Mg6Al3BS12 (Pm)

This crystal was derived from Mg3B2O6 (Pnnm) by replacing O by S, then replacing 75% of the B by Al in an ordered pattern.

VASP relaxed the cell in PBE, with PBE PAW potentials (B, Mg, Al, S), a 520 eV cutoff, Gaussian smearing of 0.02 eV. That geometry also served for the hybrid PBE0 (VASP).

Computing times, on virtual CPUs of a shared server
Method | k-points | One run
PBE (VASP) | 4×3×2 | 5.5 min on 2 CPUs
PBE0 (VASP) | 2×2×1 | 5.7 min on 4 CPUs
One run is the wall time to compute the 22-atom cell from scratch, at fixed geometry with those k-points, plus any analysis of its bands, orbitals and charges, which differs between methods.

The formation energy's elemental references include the S8 molecule.

The crystal is monoclinic (Pm). Its primitive cell in extended XYZ format, in Å:
22
Lattice="6.0298 0.1662 0 0.2004 6.7062 0 0 0 11.0795" pbc="T T T"
Al 0.682 1.314 5.54
Al 2.698 4.596 0
Al 5.462 5.607 5.54
B 3.62 1.732 0
S 1.664 5.534 1.761
S 4.518 4.666 3.763
S 1.664 5.534 9.318
S 4.512 1.365 9.518
S 4.518 4.666 7.316
S 1.609 2.261 7.328
S 1.879 2.39 0
S 4.48 1.098 5.54
S 1.656 5.837 5.54
S 4.935 4.524 0
S 4.512 1.365 1.562
S 1.609 2.261 3.752
Mg 6.131 3.646 8.981
Mg 2.982 0.128 7.816
Mg 6.131 3.646 2.098
Mg 2.982 0.128 3.264
Mg 3.049 3.484 5.54
Mg 6.185 6.711 0

Property | Method and value
Band gap (eV) | PBE gives 2.71, PBE0 gives 4.56
Formation energy (eV/atom) | PBE gives −1.173
Volume per atom (Å³) | PBE gives 20.35

In PBE the gap is indirect; the valence edge is mainly S p; the conduction edge is mainly B p and S p.

At 0 K, the machine-learned potential PET-MAD-S 1.6 finds no imaginary vibration at the zone centre. Its PBE energy of mixing from Mg3B2S6 and Mg3Al2S6 in the Pnnm structure is +3 meV/atom.